Relaxed structures: MgZr2Au3

Films of MgZr2Au3 were cut with (110) or (101) faces. Each has the bulk's composition, and bare surfaces. Indices refer to the conventional cell of the ordered crystal (P4/mmm). On the tetragonal axes of the simpler crystal in which Mg and Zr aren't told apart, (110) is of the type {110} and (101) is of the type {301}. The in-plane lattice was held at the bulk's, and all atoms relaxed.

MgZr2Au3 (P4/mmm), relaxed in r2SCAN:
{"group": "P4/mmm", "cell": {"a": 3.146, "c": 11.434}, "sites": [["Au", "1d", 0.5, 0.5, 0.5], ["Au", "2h", 0.5, 0.5, 0.1536], ["Mg", "1a", 0, 0, 0], ["Zr", "2g", 0, 0, 0.3258]]}

MgZr2Au3 (P4/mmm), relaxed in PBEsol:
{"group": "P4/mmm", "cell": {"a": 3.109, "c": 11.427}, "sites": [["Au", "1d", 0.5, 0.5, 0.5], ["Au", "2h", 0.5, 0.5, 0.1551], ["Mg", "1a", 0, 0, 0], ["Zr", "2g", 0, 0, 0.3267]]}

The (110) surface of MgZr2Au3 (P4/mmm), 8.7 Å film, relaxed in r2SCAN:
24
Lattice="11.4341 0 0 0 4.4493 0 0 0 19.5427" pbc="T T F"
Mg 0 2.225 6.281
Au 1.838 0 6.512
Au 9.596 0 6.512
Zr 3.746 2.225 6.515
Zr 7.688 2.225 6.515
Au 5.717 0 6.637
Mg 0 0 8.621
Au 1.699 2.225 8.622
Au 9.735 2.225 8.622
Zr 3.702 0 8.716
Zr 7.733 0 8.716
Au 5.717 2.225 8.655
Zr 3.702 2.225 10.826
Zr 7.733 2.225 10.826
Au 1.699 0 10.921
Au 5.717 0 10.887
Au 9.735 0 10.921
Mg 0 2.225 10.921
Au 5.717 2.225 12.906
Zr 3.746 0 13.028
Zr 7.688 0 13.028
Au 1.838 2.225 13.03
Au 9.596 2.225 13.03
Mg 0 0 13.261

The (110) surface of MgZr2Au3 (P4/mmm), 8.7 Å film, relaxed in PBEsol:
24
Lattice="11.4276 0 0 0 4.3961 0 0 0 19.5427" pbc="T T F"
Mg 0 2.198 6.279
Au 1.85 0 6.544
Au 9.578 0 6.544
Zr 3.748 2.198 6.566
Zr 7.679 2.198 6.566
Au 5.714 0 6.679
Mg 0 0 8.623
Au 1.708 2.198 8.636
Au 9.719 2.198 8.636
Zr 3.7 0 8.738
Zr 7.727 0 8.738
Au 5.714 2.198 8.685
Zr 3.7 2.198 10.805
Zr 7.727 2.198 10.805
Au 1.708 0 10.907
Au 5.714 0 10.857
Au 9.719 0 10.907
Mg 0 2.198 10.92
Au 5.714 2.198 12.864
Zr 3.748 0 12.976
Zr 7.679 0 12.976
Au 1.85 2.198 12.999
Au 9.578 2.198 12.999
Mg 0 0 13.264

The (101) surface of MgZr2Au3 (P4/mmm), 11.9 Å film, relaxed in r2SCAN:
24
Lattice="11.8585 0 0 0 3.1461 0 0 0 23.9957" pbc="T T F"
Au 1.618 1.573 6.448
Zr 7.391 0 6.795
Mg 11.325 0 7.373
Au 5.127 1.573 7.555
Au 9.195 1.573 8.3
Zr 2.854 0 8.461
Zr 6.73 0 9.531
Au 0.55 1.573 9.535
Mg 10.274 0 10.408
Au 4.305 1.573 10.522
Au 8.296 1.573 11.531
Zr 1.984 0 11.605
Zr 5.944 0 12.391
Au 11.49 1.573 12.465
Au 3.623 1.573 13.474
Mg 9.513 0 13.588
Zr 1.198 0 14.465
Au 7.378 1.573 14.461
Zr 5.074 0 15.535
Au 10.591 1.573 15.695
Au 2.801 1.573 16.44
Mg 8.462 0 16.622
Zr 0.537 0 17.201
Au 6.31 1.573 17.548

The (101) surface of MgZr2Au3 (P4/mmm), 11.9 Å film, relaxed in PBEsol:
24
Lattice="11.8426 0 0 0 3.1085 0 0 0 23.9957" pbc="T T F"
Au 1.584 1.554 6.516
Zr 7.363 0 6.806
Mg 11.256 0 7.399
Au 5.111 1.554 7.602
Au 9.117 1.554 8.371
Zr 2.84 0 8.5
Zr 6.692 0 9.543
Au 0.545 1.554 9.547
Mg 10.26 0 10.439
Au 4.287 1.554 10.54
Au 8.248 1.554 11.522
Zr 1.99 0 11.595
Zr 5.927 0 12.401
Au 11.512 1.554 12.473
Au 3.631 1.554 13.456
Mg 9.5 0 13.556
Au 7.373 1.554 14.449
Zr 1.226 0 14.452
Zr 5.078 0 15.496
Au 10.644 1.554 15.625
Au 2.806 1.554 16.394
Mg 8.504 0 16.596
Zr 0.555 0 17.19
Au 6.334 1.554 17.48
